Relaxed structures: AlBN2

In AlBN2, one N atom in 16 (4-fold site) was replaced by C, O or S. All runs used one cell of 32 atoms, in which the atoms and the lattice relaxed.

AlBN2 (Cm), relaxed in rev-vdW-DF2 (VASP):
{"group": "Cm", "cell": {"a": 5.662, "b": 2.721, "c": 4.843, "beta": 103.75}, "sites": [["Al", "2a", 0.0787, 0, 0.0294], ["B", "2a", 0.4849, 0, 0.4936], ["N", "2a", 0.0103, 0, 0.6347], ["N", "2a", 0.4234, 0, 0.1747]]}

C substituting for N (4-fold site) in AlBN2 (Cm), 1 in 16, spin-polarized, relaxed in rev-vdW-DF2 (VASP):
32
Lattice="4.7951 0 4.5043 0.9373 5.4042 -4.7886 -0.9373 5.4042 4.7886" pbc="T T T"
B 3.223 5.404 -2.499
N 0.408 2.693 -1.755
N 0.409 5.404 -1.758
N 0.408 8.116 -1.755
Al 3.28 4.032 0.007
Al 3.28 6.777 0.007
Al 0.441 2.669 0.112
Al 0.447 5.404 0.099
Al 0.441 8.139 0.112
N 5.086 4.041 0.58
N 5.086 6.768 0.58
N 2.273 2.635 0.733
N 2.254 5.404 0.712
N 2.273 8.173 0.733
B 5.177 4.05 2.08
B 5.177 6.759 2.08
B 2.322 2.676 2.242
B 2.319 5.404 2.212
B 2.322 8.132 2.242
N 2.355 4.05 2.87
N 2.355 6.759 2.87
N 2.318 1.365 2.951
N 2.318 9.443 2.951
Al 2.43 4.08 4.723
Al 2.43 6.728 4.723
Al -0.605 5.404 4.87
N 4.239 4.046 5.345
N 4.239 6.763 5.345
C 1.246 5.404 5.538
B 4.247 4.056 6.851
B 4.247 6.752 6.851
N 4.206 5.404 7.509

O substituting for N (4-fold site) in AlBN2 (Cm), 1 in 16, relaxed in rev-vdW-DF2 (VASP):
32
Lattice="4.6346 0 4.3633 1.0366 5.4294 -4.7773 -1.0366 5.4294 4.7773" pbc="T T T"
B 3.264 5.429 -2.546
Al 3.255 4.066 -0.098
Al 3.255 6.792 -0.098
Al 0.426 2.719 0.106
Al 0.431 5.429 0.101
Al 0.426 8.14 0.106
N 2.265 2.678 0.648
N 2.261 5.429 0.648
N 2.265 8.181 0.648
B 5.062 4.072 1.959
B 5.062 6.787 1.959
B 2.235 5.429 2.149
B 2.235 2.712 2.152
B 2.235 8.147 2.152
N 5.01 2.717 2.618
N 5.001 5.429 2.613
N 5.01 8.142 2.618
N 2.176 1.35 2.81
N 2.163 4.074 2.811
N 2.163 6.785 2.811
N 2.176 9.509 2.81
N -0.629 5.429 3.043
Al 2.278 4.049 4.653
Al 2.278 6.81 4.653
Al -0.682 5.429 4.876
N 4.058 1.366 5.229
N 4.069 4.078 5.238
N 4.069 6.78 5.238
N 4.058 9.493 5.229
O 1.269 5.429 5.439
B 4.053 4.066 6.743
B 4.053 6.793 6.743

S substituting for N (4-fold site) in AlBN2 (Cm), 1 in 16, relaxed in rev-vdW-DF2 (VASP):
32
Lattice="4.7804 0 4.4253 1.0535 5.4649 -4.8329 -1.0535 5.4649 4.8329" pbc="T T T"
B 3.311 5.465 -2.393
N 0.421 2.716 -1.777
N 0.426 5.465 -1.788
N 0.421 8.213 -1.777
Al 3.29 4.104 -0.006
Al 3.29 6.826 -0.006
Al 0.521 2.67 0.108
Al 0.481 5.465 0.079
Al 0.521 8.259 0.108
N 5.154 4.056 0.471
N 5.154 6.874 0.471
N 2.371 2.697 0.709
N 2.287 5.465 0.702
N 2.371 8.232 0.709
B 5.214 4.093 1.986
B 5.214 6.837 1.986
B 2.327 2.722 2.213
B 2.306 5.465 2.206
B 2.327 8.207 2.213
N 2.308 4.089 2.849
N 2.308 6.84 2.849
N 2.235 1.387 2.961
N 2.235 9.543 2.961
Al 2.521 3.956 4.669
Al 2.521 6.974 4.669
N 4.308 4.074 5.265
N 4.308 6.855 5.265
S 1.099 5.465 5.404
B 4.194 4.087 6.768
B 4.194 6.843 6.768
N 4.031 5.465 7.379
Al 3.668 5.465 9.165
